Relaxed structures: LaYO3

Films of LaYO3 with (10-10) faces were cut to different thicknesses. Each has the bulk's composition, and bare surfaces. The in-plane lattice was held at the bulk's, and all atoms relaxed.

The (10-10) surface of LaYO3 (R32), 3.5 Å film, relaxed in r2SCAN:
20
Lattice="6.0311 0 0 0 15.2668 0 0 0 15.3485" pbc="T T F"
O 1.514 4.702 6.053
La 2.605 6.678 6.727
La 2.96 2.984 6.78
O 4.418 12.276 6.829
O 2.156 0.646 6.888
O 5.164 2.459 7.017
O 3.841 8.651 7.231
Y 3.411 14.151 7.336
O 4.011 5.126 7.405
Y 0.076 4.531 7.631
Y 3.091 10.736 7.718
O 0.996 10.141 7.943
Y 0.396 1.116 8.013
O 0.826 6.615 8.118
O 2.148 12.808 8.331
O 1.402 2.991 8.52
O 5.172 14.62 8.461
La 5.621 8.589 8.622
La 5.975 12.283 8.569
O 4.529 10.565 9.295

The (10-10) surface of LaYO3 (R32), 3.5 Å film, relaxed in PBEsol:
20
Lattice="5.9915 0 0 0 15.1123 0 0 0 15.3485" pbc="T T F"
O 1.507 4.659 6.059
La 2.585 6.615 6.729
La 2.942 2.955 6.779
O 4.389 12.152 6.837
O 2.143 0.647 6.876
O 5.135 2.431 7.001
O 3.817 8.561 7.237
Y 3.392 14.011 7.348
O 3.974 5.066 7.411
Y 0.074 4.483 7.626
Y 3.069 10.629 7.722
O 0.978 10.046 7.938
Y 0.397 1.101 8.001
O 0.821 6.551 8.112
O 2.139 12.681 8.347
O 1.393 2.961 8.511
O 5.139 14.465 8.472
La 5.581 8.498 8.62
La 5.938 12.157 8.569
O 4.502 10.454 9.29

The (10-10) surface of LaYO3 (R32), 5.2 Å film, relaxed in r2SCAN:
30
Lattice="6.0311 0 0 0 15.2668 0 0 0 17.0781" pbc="T T F"
O 4.17 8.339 6.341
O 3.67 12.196 6.307
La 3.19 6.319 6.507
La 2.898 2.412 6.598
O 1.783 4.474 6.607
Y 3.049 10.231 6.688
O 1.813 0.394 6.881
O 0.93 10.194 7.149
O 5.108 2.535 7.202
Y 3.034 13.924 7.267
O 1.858 7.132 8.147
La 5.897 8.503 8.203
O 4.623 5.881 8.332
Y 0.246 4.159 8.395
O 1.778 2.544 8.539
O 4.15 10.178 8.539
Y 0.246 0.93 8.683
O 4.623 14.475 8.746
La 5.897 11.852 8.875
O 1.858 13.223 8.931
Y 3.034 6.432 9.811
O 5.108 2.554 9.876
O 0.93 10.162 9.929
O 1.813 4.695 10.197
Y 3.049 10.124 10.39
O 1.783 0.615 10.471
La 2.898 2.676 10.48
La 3.19 14.037 10.571
O 4.17 12.016 10.737
O 3.67 8.16 10.771

The (10-10) surface of LaYO3 (R32), 5.2 Å film, relaxed in PBEsol:
30
Lattice="5.9915 0 0 0 15.1123 0 0 0 17.0781" pbc="T T F"
O 3.632 12.071 6.301
O 4.154 8.258 6.36
La 3.179 6.252 6.513
La 2.89 2.385 6.612
O 1.78 4.423 6.619
Y 3.014 10.126 6.705
O 1.794 0.391 6.892
O 5.082 2.498 7.215
O 0.904 10.115 7.163
Y 3.011 13.778 7.285
O 1.849 7.068 8.134
La 5.852 8.417 8.204
O 4.593 5.836 8.325
Y 0.253 4.12 8.401
O 1.779 2.519 8.539
O 4.117 10.075 8.539
Y 0.253 0.917 8.677
O 4.593 14.313 8.753
La 5.852 11.733 8.874
O 1.849 13.082 8.944
Y 3.011 6.372 9.793
O 5.082 2.54 9.863
O 0.904 10.035 9.915
O 1.794 4.646 10.186
Y 3.014 10.024 10.374
O 1.78 0.614 10.459
La 2.89 2.653 10.466
La 3.179 13.897 10.565
O 4.154 11.892 10.719
O 3.632 8.079 10.777

The (10-10) surface of LaYO3 (R32), 6.9 Å film, relaxed in r2SCAN:
40
Lattice="6.0311 0 0 0 15.2668 0 0 0 18.8077" pbc="T T F"
O 3.914 8.167 6.389
O 3.966 11.888 6.409
O 1.954 0.39 6.493
O 1.717 4.138 6.516
La 2.928 6.087 6.663
La 3.108 2.35 6.803
Y 3.074 13.803 6.846
Y 2.983 10.05 6.882
O 0.912 9.996 7.463
O 5.198 2.347 7.727
O 4.785 14.309 7.933
Y 0.413 0.528 8.132
La 5.686 8.053 8.058
O 4.502 5.625 8.238
O 1.4 6.4 8.19
La 5.689 11.923 8.248
Y 0.4 4.218 8.417
O 1.7 13.268 8.351
O 1.824 2.364 8.638
O 4.159 10.005 8.633
O 1.143 0.173 10.175
O 4.839 7.814 10.17
Y 3.415 5.96 10.391
O 4.715 12.177 10.457
O 4.416 3.778 10.618
O 1.486 4.553 10.57
La 2.673 13.521 10.56
Y 3.428 9.65 10.676
La 2.67 2.125 10.75
O 1.769 11.136 10.875
O 2.183 7.83 11.081
O 3.928 0.182 11.345
Y 5.999 0.128 11.926
La 0.093 7.828 12.004
Y 0.058 11.642 11.962
La 5.943 4.091 12.145
O 4.733 6.04 12.292
O 4.97 9.788 12.314
O 0.899 2.01 12.419
O 0.951 13.557 12.399

The (10-10) surface of LaYO3 (R32), 6.9 Å film, relaxed in PBEsol:
40
Lattice="5.9915 0 0 0 15.1123 0 0 0 18.8077" pbc="T T F"
O 3.898 8.078 6.403
O 3.948 11.766 6.432
O 1.938 0.391 6.498
O 1.707 4.091 6.54
La 2.911 6.022 6.682
La 3.097 2.322 6.822
Y 2.959 9.943 6.893
Y 3.049 13.664 6.868
O 0.899 9.9 7.473
O 5.169 2.319 7.738
O 4.744 14.154 7.963
Y 0.42 0.511 8.141
La 5.645 7.969 8.062
O 1.389 6.335 8.198
O 4.474 5.581 8.251
La 5.644 11.801 8.254
Y 0.407 4.172 8.424
O 1.665 13.163 8.36
O 1.817 2.33 8.64
O 4.136 9.896 8.627
O 1.14 0.179 10.181
O 4.813 7.744 10.168
Y 3.403 5.903 10.384
O 4.661 12.024 10.448
O 4.385 3.739 10.61
O 1.478 4.494 10.557
La 2.648 13.386 10.554
La 2.65 2.106 10.746
Y 3.415 9.564 10.667
O 1.748 11.033 10.845
O 2.173 7.755 11.069
O 3.895 0.175 11.335
Y 5.955 0.132 11.915
Y 0.053 11.523 11.94
La 0.101 7.752 11.986
La 5.907 4.053 12.126
O 4.703 5.983 12.268
O 4.934 9.684 12.309
O 0.902 1.997 12.405
O 0.952 13.422 12.376
